Relaxed structures: PdCuSn4

One point defect at a time was put into PdCuSn4: Sn vacancy; Cu-on-Sn antisite; B interstitial. The perfect cell has 24 atoms. Its lattice was held, and the atoms relaxed.

PdCuSn4 (Fmmm), relaxed in r2SCAN+D3(BJ)-ATM:
{"group": "Fmmm", "cell": {"a": 9.299, "b": 9.299, "c": 11.64}, "sites": [["Cu", "8e", 0.25, 0.25, 0], ["Pd", "8f", 0.25, 0.25, 0.25], ["Sn", "16m", 0, 0.1614, 0.1293], ["Sn", "16n", 0.1618, 0, 0.3705]]}

A neutral Sn vacancy in PdCuSn4 (Fmmm), 24-atom cell, relaxed in r2SCAN:
23
Lattice="-3.3077 3.3077 5.8339 3.3077 -3.3077 5.8339 6.6154 6.6154 0" pbc="T T T"
Sn 2.282 1.156 1.464
Sn 4.255 5.453 1.583
Pd 6.546 6.531 2.775
Pd 3.44 3.213 3.084
Sn 1.064 2.235 4.164
Sn 2.165 5.473 4.216
Sn 4.336 7.644 4.239
Sn 2.258 -1.05 4.268
Sn 5.593 4.398 4.392
Sn 4.375 1.067 4.827
Cu 0.032 0.079 5.745
Cu 3.304 3.39 5.869
Cu 0.082 6.612 5.869
Sn 2.301 -1.006 7.321
Sn 1.156 2.282 7.298
Sn 4.358 7.666 7.272
Sn 5.453 4.255 7.417
Sn 2.243 5.551 7.366
Pd 6.531 6.546 8.609
Pd 3.213 3.44 8.918
Sn 2.235 1.064 9.998
Sn 4.398 5.593 10.226
Cu 0.079 0.032 11.579

A neutral Sn vacancy in PdCuSn4 (Fmmm), 24-atom cell, relaxed in PBEsol:
23
Lattice="-3.2829 3.2829 5.7967 3.2829 -3.2829 5.7967 6.5658 6.5658 0" pbc="T T T"
Sn 2.26 1.147 1.485
Sn 4.235 5.419 1.553
Pd 6.51 6.512 2.739
Pd 3.386 3.192 3.069
Sn 2.235 -1.048 4.196
Sn 1.046 2.202 4.189
Sn 2.144 5.427 4.195
Sn 4.314 7.597 4.18
Sn 5.547 4.376 4.331
Sn 4.347 1.064 4.815
Cu 0.027 0.036 5.722
Cu 3.268 3.374 5.842
Cu 0.091 6.551 5.842
Sn 2.328 -0.955 7.231
Sn 4.321 7.604 7.209
Sn 1.147 2.26 7.282
Sn 5.419 4.235 7.349
Sn 2.217 5.5 7.351
Pd 6.512 6.51 8.536
Pd 3.192 3.386 8.866
Sn 2.202 1.046 9.986
Sn 4.376 5.547 10.127
Cu 0.036 0.027 11.519

A neutral Sn vacancy in PdCuSn4 (Fmmm), 24-atom cell, relaxed in r2SCAN+D3(BJ)-ATM:
23
Lattice="-3.2877 3.2877 5.82 3.2877 -3.2877 5.82 6.5754 6.5754 0" pbc="T T T"
Sn 2.264 1.146 1.458
Sn 4.234 5.426 1.57
Pd 6.513 6.499 2.774
Pd 3.415 3.191 3.067
Sn 1.057 2.221 4.163
Sn 2.151 5.438 4.203
Sn 4.311 7.599 4.224
Sn 2.241 -1.047 4.262
Sn 5.556 4.369 4.378
Sn 4.344 1.056 4.839
Cu 0.025 0.063 5.74
Cu 3.284 3.366 5.857
Cu 0.078 6.572 5.857
Sn 4.333 7.62 7.247
Sn 2.313 -0.975 7.297
Sn 1.146 2.264 7.278
Sn 2.231 5.519 7.339
Sn 5.426 4.234 7.39
Pd 6.499 6.513 8.594
Pd 3.191 3.415 8.887
Sn 2.221 1.057 9.983
Sn 4.369 5.556 10.198
Cu 0.063 0.025 11.56

A neutral Cu-on-Sn antisite in PdCuSn4 (Fmmm), 24-atom cell, relaxed in r2SCAN:
24
Lattice="-3.3077 3.3077 5.8339 3.3077 -3.3077 5.8339 6.6154 6.6154 0" pbc="T T T"
Sn 2.249 1.111 1.495
Sn 4.31 5.513 1.533
Pd 6.596 6.589 2.827
Pd 3.358 3.264 2.982
Sn 1.075 2.245 4.244
Sn 2.161 5.469 4.21
Sn 4.346 7.654 4.208
Sn 2.21 -1.097 4.304
Sn 5.556 4.374 4.323
Sn 4.342 1.035 4.638
Cu 0.019 -0.005 5.804
Cu 6.5 0.059 5.982
Cu 3.367 3.193 5.982
Sn 2.452 -0.856 7.335
Sn 1.111 2.249 7.329
Sn 2.22 5.527 7.313
Sn 4.35 7.658 7.266
Cu 4.49 1.182 7.36
Sn 5.513 4.31 7.367
Pd 6.589 6.596 8.661
Pd 3.264 3.358 8.816
Sn 2.245 1.075 10.078
Sn 4.374 5.556 10.157
Cu -0.005 0.019 11.638

A neutral Cu-on-Sn antisite in PdCuSn4 (Fmmm), 24-atom cell, relaxed in PBEsol:
24
Lattice="-3.2829 3.2829 5.7967 3.2829 -3.2829 5.7967 6.5658 6.5658 0" pbc="T T T"
Cu 3.183 3.331 0.13
Sn 2.23 1.102 1.501
Sn 4.283 5.473 1.511
Pd 6.545 6.553 2.807
Pd 3.309 3.246 2.954
Sn 1.061 2.218 4.241
Sn 2.145 5.428 4.199
Sn 4.32 7.602 4.183
Sn 2.191 -1.092 4.259
Sn 5.505 4.346 4.28
Sn 4.319 1.036 4.593
Cu 3.27 -3.263 5.77
Cu 0.02 -0.013 5.77
Cu 3.331 3.183 5.927
Sn 4.32 7.603 7.225
Sn 2.444 -0.838 7.277
Cu 4.465 1.182 7.328
Sn 1.102 2.23 7.297
Sn 5.473 4.283 7.308
Sn 2.196 5.479 7.295
Pd 6.553 6.545 8.604
Pd 3.246 3.309 8.751
Sn 2.218 1.061 10.038
Sn 4.346 5.505 10.077

A neutral Cu-on-Sn antisite in PdCuSn4 (Fmmm), 24-atom cell, relaxed in r2SCAN+D3(BJ)-ATM:
24
Lattice="-3.2877 3.2877 5.82 3.2877 -3.2877 5.82 6.5754 6.5754 0" pbc="T T T"
Cu 3.189 3.34 0.134
Sn 2.235 1.102 1.486
Sn 4.284 5.48 1.526
Pd 6.555 6.549 2.823
Pd 3.336 3.242 2.972
Sn 1.066 2.228 4.239
Sn 2.149 5.437 4.208
Sn 4.318 7.606 4.206
Sn 2.197 -1.091 4.297
Sn 5.52 4.347 4.32
Sn 4.316 1.028 4.625
Cu 0.018 -0.009 5.794
Cu 3.34 3.189 5.954
Sn 4.325 7.613 7.246
Sn 2.444 -0.844 7.315
Cu 4.466 1.178 7.34
Sn 1.102 2.235 7.306
Sn 5.48 4.284 7.346
Sn 2.208 5.496 7.294
Pd 6.549 6.555 8.643
Pd 3.242 3.336 8.792
Sn 2.228 1.066 10.059
Sn 4.347 5.52 10.14
Cu -0.009 0.018 11.614

A neutral B interstitial in PdCuSn4 (Fmmm), 24-atom cell, relaxed in r2SCAN:
{"group": "Cmm2", "cell": {"a": 9.356, "b": 11.668, "c": 9.356}, "sites": [["B", "2a", 0, 0, 0.5679], ["Cu", "4d", 0.2257, 0, 0.5004], ["Cu", "4d", 0.2479, 0.5, 0.9856], ["Pd", "4c", 0.25, 0.25, 0.0184], ["Pd", "4c", 0.25, 0.25, 0.5082], ["Sn", "4e", 0, 0.1279, 0.084], ["Sn", "4e", 0, 0.148, 0.4013], ["Sn", "4e", 0, 0.3699, 0.918], ["Sn", "4e", 0, 0.371, 0.5968], ["Sn", "8f", 0.1598, 0.1299, 0.7504], ["Sn", "8f", 0.1633, 0.3724, 0.2562]]}

A neutral B interstitial in PdCuSn4 (Fmmm), 24-atom cell, relaxed in PBEsol:
{"group": "Cmm2", "cell": {"a": 9.285, "b": 11.593, "c": 9.285}, "sites": [["B", "2a", 0, 0, 0.5745], ["Cu", "4d", 0.226, 0, 0.5014], ["Cu", "4d", 0.2486, 0.5, 0.9896], ["Pd", "4c", 0.25, 0.25, 0.0155], ["Pd", "4c", 0.25, 0.25, 0.5063], ["Sn", "4e", 0, 0.1282, 0.0835], ["Sn", "4e", 0, 0.1462, 0.4013], ["Sn", "4e", 0, 0.3696, 0.9173], ["Sn", "4e", 0, 0.3711, 0.5948], ["Sn", "8f", 0.1611, 0.1308, 0.7512], ["Sn", "8f", 0.1636, 0.3722, 0.2553]]}

A neutral B interstitial in PdCuSn4 (Fmmm), 24-atom cell, relaxed in r2SCAN+D3(BJ)-ATM:
{"group": "Cmm2", "cell": {"a": 9.299, "b": 11.64, "c": 9.299}, "sites": [["B", "2a", 0, 0, 0.569], ["Cu", "4d", 0.2291, 0, 0.5013], ["Cu", "4d", 0.2486, 0.5, 0.9873], ["Pd", "4c", 0.25, 0.25, 0.0174], ["Pd", "4c", 0.25, 0.25, 0.5074], ["Sn", "4e", 0, 0.1276, 0.0838], ["Sn", "4e", 0, 0.1471, 0.4011], ["Sn", "4e", 0, 0.3703, 0.9177], ["Sn", "4e", 0, 0.3711, 0.5966], ["Sn", "8f", 0.1599, 0.1298, 0.7506], ["Sn", "8f", 0.1632, 0.3726, 0.2559]]}
